Relaxed structures: InGaSc2N4

In InGaSc2N4, one N atom in 16 (next to 3 In and 1 Sc) was replaced by C, O or Se. All runs used one cell of 32 atoms, in which the atoms and the lattice relaxed.

InGaSc2N4 (P3m1), relaxed in r2SCAN:
{"group": "P3m1", "cell": {"a": 3.463, "c": 10.716}, "sites": [["Ga", "1a", 0, 0, 0.2474], ["In", "1a", 0, 0, 0.7521], ["N", "1a", 0, 0, 0.0676], ["N", "1a", 0, 0, 0.5476], ["N", "1c", "2/3", "1/3", 0.2946], ["N", "1c", "2/3", "1/3", 0.8201], ["Sc", "1c", "2/3", "1/3", 0.0176], ["Sc", "1c", "2/3", "1/3", 0.493]]}

C substituting for N (next to 3 In and 1 Sc) in InGaSc2N4 (P3m1), 1 in 16, relaxed in r2SCAN:
{"group": "P3m1", "cell": {"a": 6.914, "c": 10.835}, "sites": [["C", "1a", 0, 0, 0.1722], ["Ga", "1c", "2/3", "1/3", 0.7541], ["Ga", "3d", 0.1686, 0.3373, 0.751], ["In", "1c", "2/3", "1/3", 0.2491], ["In", "3d", 0.1653, 0.3306, 0.2524], ["N", "1a", 0, 0, 0.7071], ["N", "1c", "2/3", "1/3", 0.4508], ["N", "1c", "2/3", "1/3", 0.9327], ["N", "3d", 0.0019, 0.5009, 0.182], ["N", "3d", 0.1672, 0.3344, 0.4551], ["N", "3d", 0.1694, 0.3388, 0.9288], ["N", "3d", 0.5008, 0.0015, 0.704], ["Sc", "1a", 0, 0, 0.5093], ["Sc", "1a", 0, 0, 0.967], ["Sc", "3d", 0.0011, 0.5006, 0.9844], ["Sc", "3d", 0.5004, 0.0009, 0.5082]]}

C substituting for N (next to 3 In and 1 Sc) in InGaSc2N4 (P3m1), 1 in 16, relaxed in PBE:
{"group": "P3m1", "cell": {"a": 6.953, "c": 10.942}, "sites": [["C", "1a", 0, 0, 0.1716], ["Ga", "1c", "2/3", "1/3", 0.7541], ["Ga", "3d", 0.1686, 0.3371, 0.7512], ["In", "1c", "2/3", "1/3", 0.2498], ["In", "3d", 0.1651, 0.3302, 0.2529], ["N", "1a", 0, 0, 0.7057], ["N", "1c", "2/3", "1/3", 0.4515], ["N", "1c", "2/3", "1/3", 0.9331], ["N", "3d", 0.0018, 0.5009, 0.181], ["N", "3d", 0.1672, 0.3343, 0.4555], ["N", "3d", 0.1693, 0.3386, 0.9294], ["N", "3d", 0.5007, 0.0015, 0.7027], ["Sc", "1a", 0, 0, 0.5093], ["Sc", "1a", 0, 0, 0.9678], ["Sc", "3d", 0.001, 0.5005, 0.9847], ["Sc", "3d", 0.5004, 0.0008, 0.5082]]}

O substituting for N (next to 3 In and 1 Sc) in InGaSc2N4 (P3m1), 1 in 16, relaxed in r2SCAN:
{"group": "P3m1", "cell": {"a": 6.942, "c": 10.728}, "sites": [["Ga", "1c", "2/3", "1/3", 0.7527], ["Ga", "3d", 0.1681, 0.3363, 0.7516], ["In", "1c", "2/3", "1/3", 0.2497], ["In", "3d", 0.1678, 0.3356, 0.2492], ["N", "1a", 0, 0, 0.7098], ["N", "1c", "2/3", "1/3", 0.4545], ["N", "1c", "2/3", "1/3", 0.9327], ["N", "3d", 0.1658, 0.3315, 0.4533], ["N", "3d", 0.1674, 0.3348, 0.932], ["N", "3d", 0.5002, 0.0003, 0.1802], ["N", "3d", 0.5002, 0.0004, 0.706], ["O", "1a", 0, 0, 0.1685], ["Sc", "1a", 0, 0, 0.5112], ["Sc", "1a", 0, 0, 0.971], ["Sc", "3d", 0.5001, 0.0003, 0.9823], ["Sc", "3d", 0.5002, 0.0003, 0.5088]]}

O substituting for N (next to 3 In and 1 Sc) in InGaSc2N4 (P3m1), 1 in 16, relaxed in PBE:
{"group": "P3m1", "cell": {"a": 6.982, "c": 10.846}, "sites": [["Ga", "1c", "2/3", "1/3", 0.7525], ["Ga", "3d", 0.1678, 0.3355, 0.7517], ["In", "1c", "2/3", "1/3", 0.2503], ["In", "3d", 0.1688, 0.3375, 0.2501], ["N", "1a", 0, 0, 0.7074], ["N", "1c", "2/3", "1/3", 0.4548], ["N", "1c", "2/3", "1/3", 0.933], ["N", "3d", 0.1659, 0.3318, 0.4536], ["N", "3d", 0.167, 0.3341, 0.9325], ["N", "3d", 0.5001, 0.0002, 0.7045], ["N", "3d", 0.5004, 0.0007, 0.1788], ["O", "1a", 0, 0, 0.1695], ["Sc", "1a", 0, 0, 0.511], ["Sc", "1a", 0, 0, 0.9737], ["Sc", "3d", 0.5002, 0.0003, 0.9824], ["Sc", "3d", 0.5002, 0.0005, 0.5091]]}

Se substituting for N (next to 3 In and 1 Sc) in InGaSc2N4 (P3m1), 1 in 16, relaxed in r2SCAN:
{"group": "P3m1", "cell": {"a": 7.01, "c": 10.976}, "sites": [["Ga", "1c", "2/3", "1/3", 0.7552], ["Ga", "3d", 0.176, 0.3519, 0.7479], ["In", "1c", "2/3", "1/3", 0.2486], ["In", "3d", 0.1855, 0.3711, 0.265], ["N", "1a", 0, 0, 0.7151], ["N", "1c", "2/3", "1/3", 0.4517], ["N", "1c", "2/3", "1/3", 0.9312], ["N", "3d", 0.1657, 0.3315, 0.4628], ["N", "3d", 0.1715, 0.343, 0.9247], ["N", "3d", 0.5009, 0.0017, 0.7025], ["N", "3d", 0.5011, 0.0021, 0.1797], ["Sc", "1a", 0, 0, 0.5201], ["Sc", "1a", 0, 0, 0.92], ["Sc", "3d", 0.0009, 0.5004, 0.9846], ["Sc", "3d", 0.5022, 0.0044, 0.5111], ["Se", "1a", 0, 0, 0.1627]]}

Se substituting for N (next to 3 In and 1 Sc) in InGaSc2N4 (P3m1), 1 in 16, relaxed in PBE:
{"group": "P3m1", "cell": {"a": 7.055, "c": 11.067}, "sites": [["Ga", "1c", "2/3", "1/3", 0.7555], ["Ga", "3d", 0.1764, 0.3528, 0.7478], ["In", "1c", "2/3", "1/3", 0.2495], ["In", "3d", 0.1844, 0.3688, 0.2652], ["N", "1a", 0, 0, 0.7145], ["N", "1c", "2/3", "1/3", 0.4529], ["N", "1c", "2/3", "1/3", 0.9324], ["N", "3d", 0.1656, 0.3313, 0.4632], ["N", "3d", 0.1715, 0.3431, 0.9256], ["N", "3d", 0.5007, 0.0013, 0.1796], ["N", "3d", 0.501, 0.002, 0.7013], ["Sc", "1a", 0, 0, 0.5204], ["Sc", "1a", 0, 0, 0.9178], ["Sc", "3d", 0.0011, 0.5006, 0.9853], ["Sc", "3d", 0.5022, 0.0044, 0.511], ["Se", "1a", 0, 0, 0.1599]]}
